Relaxed structures: NaLa2TaO6

Biaxial strain was applied to NaLa2TaO6 in the (001) plane. Positive strain is tensile. The atoms and the rest of the lattice relaxed, so that the only stress is the imposed one.

NaLa2TaO6 (P21/c), relaxed in HSE06 (VASP):
{"group": "P2_1/c", "cell": {"a": 5.682, "b": 5.973, "c": 9.9, "beta": 124.1}, "sites": [["La", "4e", 0.2264, 0.559, 0.2444], ["Na", "2a", 0, 0, 0], ["O", "4e", 0.1635, 0.6751, 0.9481], ["O", "4e", 0.2577, 0.2248, 0.9256], ["O", "4e", 0.3961, 0.5571, 0.7747], ["Ta", "2d", 0.5, 0, 0.5]]}

NaLa2TaO6 (P21/c), -0.5% biaxial strain in the (001) plane, relaxed in HSE06 (VASP):
{"group": "P2_1/c", "cell": {"a": 5.653, "b": 5.942, "c": 9.935, "beta": 123.91}, "sites": [["La", "4e", 0.2255, 0.5583, 0.2447], ["Na", "2a", 0, 0, 0], ["O", "4e", 0.1631, 0.6775, 0.9473], ["O", "4e", 0.2553, 0.2249, 0.9254], ["O", "4e", 0.3969, 0.5563, 0.7757], ["Ta", "2d", 0.5, 0, 0.5]]}

NaLa2TaO6 (P21/c), -0.5% biaxial strain in the (001) plane, relaxed in PBEsol (Quantum ESPRESSO):
{"group": "P2_1/c", "cell": {"a": 5.631, "b": 5.936, "c": 9.852, "beta": 123.95}, "sites": [["La", "4e", 0.2256, 0.5602, 0.2448], ["Na", "2a", 0, 0, 0], ["O", "4e", 0.1609, 0.6773, 0.9477], ["O", "4e", 0.2557, 0.2232, 0.9264], ["O", "4e", 0.3936, 0.5551, 0.7729], ["Ta", "2d", 0.5, 0, 0.5]]}

NaLa2TaO6 (P21/c), -0.5% biaxial strain in the (001) plane, relaxed in r2SCAN (VASP):
{"group": "P2_1/c", "cell": {"a": 5.662, "b": 5.941, "c": 9.906, "beta": 124.13}, "sites": [["La", "4e", 0.2287, 0.5581, 0.2459], ["Na", "2a", 0, 0, 0], ["O", "4e", 0.162, 0.6775, 0.9481], ["O", "4e", 0.2594, 0.2217, 0.9305], ["O", "4e", 0.3883, 0.5511, 0.772], ["Ta", "2d", 0.5, 0, 0.5]]}

NaLa2TaO6 (P21/c), -1% biaxial strain in the (001) plane, relaxed in HSE06 (VASP):
{"group": "P2_1/c", "cell": {"a": 5.625, "b": 5.912, "c": 9.973, "beta": 123.74}, "sites": [["La", "4e", 0.2251, 0.5573, 0.2451], ["Na", "2a", 0, 0, 0], ["O", "4e", 0.1626, 0.6796, 0.9466], ["O", "4e", 0.2532, 0.2248, 0.9253], ["O", "4e", 0.3973, 0.5555, 0.7766], ["Ta", "2d", 0.5, 0, 0.5]]}

NaLa2TaO6 (P21/c), -1% biaxial strain in the (001) plane, relaxed in PBEsol (Quantum ESPRESSO):
{"group": "P2_1/c", "cell": {"a": 5.603, "b": 5.906, "c": 9.885, "beta": 123.78}, "sites": [["La", "4e", 0.2251, 0.5595, 0.2451], ["Na", "2a", 0, 0, 0], ["O", "4e", 0.1602, 0.679, 0.9472], ["O", "4e", 0.2543, 0.2227, 0.9266], ["O", "4e", 0.3934, 0.554, 0.7737], ["Ta", "2d", 0.5, 0, 0.5]]}

NaLa2TaO6 (P21/c), -1% biaxial strain in the (001) plane, relaxed in r2SCAN (VASP):
{"group": "P2_1/c", "cell": {"a": 5.634, "b": 5.911, "c": 9.935, "beta": 123.96}, "sites": [["La", "4e", 0.2283, 0.5574, 0.2461], ["Na", "2a", 0, 0, 0], ["O", "4e", 0.1613, 0.6791, 0.9478], ["O", "4e", 0.258, 0.2213, 0.9307], ["O", "4e", 0.388, 0.55, 0.7727], ["Ta", "2d", 0.5, 0, 0.5]]}

NaLa2TaO6 (P21/c), -1.5% biaxial strain in the (001) plane, relaxed in HSE06 (VASP):
{"group": "P2_1/c", "cell": {"a": 5.597, "b": 5.882, "c": 10.012, "beta": 123.54}, "sites": [["La", "4e", 0.2242, 0.5569, 0.2455], ["Na", "2a", 0, 0, 0], ["O", "4e", 0.1618, 0.6815, 0.9459], ["O", "4e", 0.2512, 0.2246, 0.9253], ["O", "4e", 0.3978, 0.5546, 0.7776], ["Ta", "2d", 0.5, 0, 0.5]]}

NaLa2TaO6 (P21/c), -1.5% biaxial strain in the (001) plane, relaxed in PBEsol (Quantum ESPRESSO):
{"group": "P2_1/c", "cell": {"a": 5.575, "b": 5.876, "c": 9.92, "beta": 123.61}, "sites": [["La", "4e", 0.2248, 0.5589, 0.2454], ["Na", "2a", 0, 0, 0], ["O", "4e", 0.1593, 0.6805, 0.9466], ["O", "4e", 0.2531, 0.2222, 0.9269], ["O", "4e", 0.3931, 0.5528, 0.7744], ["Ta", "2d", 0.5, 0, 0.5]]}

NaLa2TaO6 (P21/c), -1.5% biaxial strain in the (001) plane, relaxed in r2SCAN (VASP):
{"group": "P2_1/c", "cell": {"a": 5.605, "b": 5.881, "c": 9.966, "beta": 123.77}, "sites": [["La", "4e", 0.2277, 0.5564, 0.2464], ["Na", "2a", 0, 0, 0], ["O", "4e", 0.1608, 0.6808, 0.9474], ["O", "4e", 0.2564, 0.221, 0.9308], ["O", "4e", 0.3879, 0.5491, 0.7735], ["Ta", "2d", 0.5, 0, 0.5]]}

NaLa2TaO6 (P21/c), -1.5% biaxial strain in the (001) plane, other dimensions held, relaxed in HSE06 (VASP):
{"group": "P2_1/c", "cell": {"a": 5.597, "b": 5.882, "c": 9.856, "beta": 123.69}, "sites": [["La", "4e", 0.2265, 0.5585, 0.2456], ["Na", "2a", 0, 0, 0], ["O", "4e", 0.1614, 0.6787, 0.9478], ["O", "4e", 0.2574, 0.2219, 0.9293], ["O", "4e", 0.3907, 0.5515, 0.7732], ["Ta", "2d", 0.5, 0, 0.5]]}

NaLa2TaO6 (P21/c), -1.5% biaxial strain in the (001) plane, other dimensions held, relaxed in PBEsol (Quantum ESPRESSO):
{"group": "P2_1/c", "cell": {"a": 5.575, "b": 5.876, "c": 9.776, "beta": 123.73}, "sites": [["La", "4e", 0.2265, 0.5602, 0.2457], ["Na", "2a", 0, 0, 0], ["O", "4e", 0.1592, 0.6785, 0.9481], ["O", "4e", 0.2579, 0.2203, 0.9303], ["O", "4e", 0.3877, 0.5504, 0.7706], ["Ta", "2d", 0.5, 0, 0.5]]}

NaLa2TaO6 (P21/c), -1.5% biaxial strain in the (001) plane, other dimensions held, relaxed in r2SCAN (VASP):
{"group": "P2_1/c", "cell": {"a": 5.606, "b": 5.881, "c": 9.831, "beta": 123.91}, "sites": [["La", "4e", 0.2294, 0.558, 0.2466], ["Na", "2a", 0, 0, 0], ["O", "4e", 0.1605, 0.6789, 0.9487], ["O", "4e", 0.261, 0.219, 0.934], ["O", "4e", 0.3828, 0.5467, 0.7699], ["Ta", "2d", 0.5, 0, 0.5]]}
